Crystal record: MnRh6Cd5 (Cmmm)

This crystal was modelled from MnRh6In5 (Cmmm) by replacing In by Cd.

Method
r2SCAN: meta-GGA DFT (VASP), gave the structure
PBEsol: plane-wave DFT (VASP), relaxed for itself
PET-OMat-S: machine-learned potential, relaxed for itself

Computing times, on virtual CPUs of a shared Intel Xeon server
Method | k-points | One run
r2SCAN (VASP) | 8×8×5 | not given
r2SCAN (GPAW) | 8×8×5 | 20 min on 8 CPUs
PBEsol (VASP) | 8×8×5 | not given
PET-OMat-S | n/a | under 1 s on 1 CPU
PBEsol+DMFT (w2dynamics) | 8×6×8 | not given
One run is the wall time to compute the 12-atom cell from scratch, at fixed geometry with those k-points, plus any analysis of its bands, orbitals and charges, which differs between methods. DMFT's k-points and times are for primitive cells, which can have fewer atoms, and one run covers its bands and all the iterations of its loop.

r2SCAN tends to overstate a metal's moments. The formation energy's elemental references include antiferromagnetic fcc Mn. The density of states is a broadened average over interpolated bands, and can be 20% or more from the value at the Fermi level itself. The spins were started parallel, and another order may lie lower.

Structure
The crystal is orthorhombic, Cmmm (No. 65), with a = 4.489 Å, b = 13.479 Å, c = 6.372 Å. Its sites are Mn 2a (0, 0, 0); Rh 4l (0, 1/2, 0.236), 8n (0, 0.1606, 0.243); Cd 2d (0, 0, 1/2), 4i (0, 0.3309, 0), 4j (0, 0.3320, 1/2).

Properties
Formation energy (eV/atom): r2SCAN gives −0.125, PBEsol gives −0.024, PET-OMat-S gives −0.049
Spin moment per atom (μB): r2SCAN gives 0.37, PBEsol gives 0.27
Volume per atom (Å³): r2SCAN gives 16.06, PBEsol gives 15.59, PET-OMat-S gives 16.36
Bulk modulus (GPa): PET-OMat-S gives 136
Density of states within 0.4 eV of E_F (states/eV per atom): r2SCAN gives 0.88, PBEsol gives 0.87

It has no band gap in r2SCAN, and the states at the Fermi level are mainly Rh d. Dynamical mean-field theory (PBEsol+DMFT in w2dynamics; U = 6 eV and J = 0.76 eV on Mn d; U = 4.5 eV and J = 0.67 eV on Rh d) describes the paramagnet at 600 K. Such results depend on U and J. The paramagnet is a metal whose carriers scatter off the localised d electrons of Mn, so no mass enhancement is given. It has unscreened d moments of up to 4.0 μB.

Stability
At 0 K, PET-OMat-S finds no imaginary vibration in a supercell of 24 atoms.